Ni2CuAl4 (I4/mmm)

Ni2CuAl4 was modelled from Co2CuAl4 (I4/mmm; itself made from Al by substitution) by replacing Co by Ni.

We optimised the atoms and lattice with plane-wave r2SCAN, keeping the symmetry. For comparison we relaxed it with the hybrid HSE06 and PBEsol.

Computing times, on virtual CPUs of a shared AMD EPYC server
Method | k-points | One run
r2SCAN | 13×13×13 | 92 s on 1 CPU
PBEsol | 13×13×13 | 64 s on 1 CPU
r2SCAN+rVV10 | 13×13×13 | 53 s on 1 CPU
HSE06 | 11×11×11 | 47 s on 12 CPUs
One run is the wall time to compute the 7-atom cell from scratch, at fixed geometry with those k-points, plus any analysis of its bands, orbitals and charges, which differs between methods.

The properties listed below are for a state with no moment on Ni. HSE06 tends to make a metal's bands too wide and its moments too large, so a GGA is often nearer to measurement. The density of states is a broadened average over interpolated bands, and can be 20% or more from the value at the Fermi level itself.

data_Ni2CuAl4
_symmetry_space_group_name_H-M 'I4/mmm'
_symmetry_Int_Tables_number 139
_cell_length_a 2.755
_cell_length_b 2.755
_cell_length_c 24.578
_cell_angle_alpha 90
_cell_angle_beta 90
_cell_angle_gamma 90
loop_
_atom_site_label
_atom_site_fract_x
_atom_site_fract_y
_atom_site_fract_z
Al1 0 0 0.2064
Al2 0 0 0.3794
Ni1 0 0 0.0615
Cu1 0 0 0.5

Formation energy (eV/atom): r2SCAN gives −0.200, HSE06 gives −0.210, PBEsol gives −0.208
Volume per atom (Å³): r2SCAN gives 13.32, HSE06 gives 13.49, PBEsol gives 13.38
Bulk modulus (GPa): r2SCAN gives 124, PBEsol gives 115
Density of states at E_F (states/eV per atom): r2SCAN gives 0.33, HSE06 gives 0.26, PBEsol gives 0.37
Shear modulus (GPa): r2SCAN gives 68, PBEsol gives 59

It has no band gap in r2SCAN, and the states at the Fermi level are mainly Ni d and Al p. It has none in HSE06 either. With 17×17×17 k-points in place of 13×13×13, r2SCAN gives a shear modulus of 61 GPa. The machine-learned potential PET-OMat-S disagrees on the shear modulus, giving 29 GPa.

At 0 K, PBEsol finds no imaginary vibration at the zone centre.